Relaxed structures: CuAlSnSe4

In CuAlSnSe4, every Al atom was replaced by Sc, Ga or In. Each began in the structure of CuAlSnSe4, and the atoms and the lattice relaxed within its symmetry.

CuAlSnSe4 (Imma), relaxed in PBEsol (VASP):
{"group": "Imma", "cell": {"a": 7.523, "b": 7.634, "c": 10.712}, "sites": [["Al", "4d", 0.25, 0.25, 0.75], ["Cu", "4e", 0, 0.25, 0.3664], ["Se", "8h", 0, 0.0195, 0.749], ["Se", "8i", 0.2463, 0.25, 0.5094], ["Sn", "4a", 0, 0, 0]]}

CuAlSnSe4 (Imma), relaxed in WC (GPAW):
{"group": "Imma", "cell": {"a": 7.528, "b": 7.639, "c": 10.72}, "sites": [["Al", "4d", 0.25, 0.25, 0.75], ["Cu", "4e", 0, 0.25, 0.3665], ["Se", "8h", 0, 0.0196, 0.7492], ["Se", "8i", 0.2467, 0.25, 0.5094], ["Sn", "4a", 0, 0, 0]]}

CuAlSnSe4 (Imma), relaxed in MS2 (GPAW):
{"group": "Imma", "cell": {"a": 7.535, "b": 7.638, "c": 10.719}, "sites": [["Al", "4d", 0.25, 0.25, 0.75], ["Cu", "4e", 0, 0.25, 0.3668], ["Se", "8h", 0, 0.0205, 0.7505], ["Se", "8i", 0.2485, 0.25, 0.5095], ["Sn", "4a", 0, 0, 0]]}

CuScSnSe4 (Imma), relaxed in PBEsol (VASP):
{"group": "Imma", "cell": {"a": 7.592, "b": 7.814, "c": 10.931}, "sites": [["Cu", "4e", 0, 0.25, 0.6349], ["Sc", "4c", 0.25, 0.25, 0.25], ["Se", "8h", 0, 0.0086, 0.2499], ["Se", "8i", 0.2473, 0.25, 0.4975], ["Sn", "4a", 0, 0, 0]]}

CuGaSnSe4 (Imma), relaxed in PBEsol (VASP):
{"group": "Imma", "cell": {"a": 7.56, "b": 7.645, "c": 10.795}, "sites": [["Cu", "4e", 0, 0.25, 0.6349], ["Ga", "4c", 0.25, 0.25, 0.25], ["Se", "8h", 0, 0.0168, 0.2491], ["Se", "8i", 0.2469, 0.25, 0.4933], ["Sn", "4a", 0, 0, 0]]}

CuInSnSe4 (Imma), relaxed in WC (GPAW):
{"group": "Imma", "cell": {"a": 7.762, "b": 7.803, "c": 10.998}, "sites": [["Cu", "4e", 0, 0.25, 0.3671], ["In", "4d", 0.25, 0.25, 0.75], ["Se", "8h", 0, 0.0055, 0.7545], ["Se", "8i", 0.2482, 0.25, 0.0008], ["Sn", "4a", 0, 0, 0]]}

CuInSnSe4 (Imma), relaxed in MS2 (GPAW):
{"group": "Imma", "cell": {"a": 7.776, "b": 7.816, "c": 11.0}, "sites": [["Cu", "4e", 0, 0.25, 0.3667], ["In", "4d", 0.25, 0.25, 0.75], ["Se", "8h", 0, 0.0062, 0.7554], ["Se", "8i", 0.2461, 0.25, 0.001], ["Sn", "4a", 0, 0, 0]]}

CuGaSnSe4 (Imma), held on the lattice of CuAlSnSe4, relaxed in r2SCAN (VASP):
{"group": "Imma", "cell": {"a": 7.559, "b": 7.683, "c": 10.761}, "sites": [["Cu", "4e", 0, 0.25, 0.3644], ["Ga", "4d", 0.25, 0.25, 0.75], ["Se", "8h", 0, 0.0174, 0.7512], ["Se", "8i", 0.2488, 0.25, 0.5062], ["Sn", "4a", 0, 0, 0]]}

CuGaSnSe4 (Imma), held on the lattice of CuAlSnSe4, relaxed in PBEsol (VASP):
{"group": "Imma", "cell": {"a": 7.523, "b": 7.634, "c": 10.711}, "sites": [["Cu", "4e", 0, 0.25, 0.3645], ["Ga", "4d", 0.25, 0.25, 0.75], ["Se", "8h", 0, 0.017, 0.7502], ["Se", "8i", 0.2468, 0.25, 0.5062], ["Sn", "4a", 0, 0, 0]]}
